Crystal record: ZrTiNi2InSb (Fdd2)

ZrTiNi2InSb was derived from Ti2Ni2InSb (I-42d) by replacing 50% of the Ti by Zr in an ordered pattern.

We optimised the atoms and lattice with plane-wave HSE06 in our DFT code, keeping the symmetry. For comparison we relaxed it with r2SCAN (our DFT code) and the machine-learned potential PET-OMat-S.

Computing times, on virtual CPUs of a shared Intel Xeon server
Method | k-points | One run
HSE06 (our DFT code) | 4×4×4 | 4.1 min on 4 CPUs
HSE06 (VASP) | 3×3×3 | not given
r2SCAN (our DFT code) | 6×6×6 | 2.4 min on 8 CPUs
r2SCAN+rVV10 (our DFT code) | 6×6×6 | 4.9 min on 1 CPU
HSEsol (our DFT code) | 3×3×3 | 3.6 min on 2 CPUs
PET-OMat-S | n/a | under 1 s on 1 CPU
One run is the wall time to compute the 12-atom cell from scratch, at fixed geometry with those k-points, plus any analysis of its bands, orbitals and charges, which differs between methods. Semilocal runs correct the energies, forces and stresses of HSE06 (our DFT code), HSE06 (VASP) and HSEsol (our DFT code) for a coarse k-mesh, and a single run's time leaves them out.

The properties listed below are for a state with no moment on Ni. Spin-orbit coupling is left out of the properties listed below, though the crystal holds Sb.

The crystal is orthorhombic (Fdd2). Its primitive cell in extended XYZ format, in Å:
12
Lattice="-3 3 5.9957 3 -3 5.9957 2.9929 2.9929 -5.9957" pbc="T T T"
Zr -0.004 2.996 5.95
Zr 0 0 2.952
Ti -0.004 2.996 0.048
Ti 0 0 9.042
Ni 1.548 1.43 4.5
Ni 4.427 1.545 1.502
Ni 1.445 1.563 -1.496
Ni -1.434 1.448 7.498
In -0.004 2.996 2.977
In 0 0 11.971
Sb 2.996 -0.004 3.01
Sb 0 0 6.007

At 0 K, PET-OMat-S finds no imaginary vibration at the zone centre. Its HSE06 energy of mixing from Ti2Ni2InSb and Zr2Ni2InSb in the I-42d structure is +16 meV/atom.

Property | HSE06 | r2SCAN | PET-OMat-S
Band gap (eV) | 0.57 | 0.55 | n/a
Formation energy (eV/atom) | −0.642 | −0.623 | −0.521
Volume per atom (Å³) | 17.94 | 18.13 | 18.45
Bulk modulus (GPa) | n/a | n/a | 116
Harmonic-mean hole mass (m_e) | 0.71 | 0.85 | n/a

In HSE06 the gap is direct; the conduction edge is mainly Ni d and Ti d.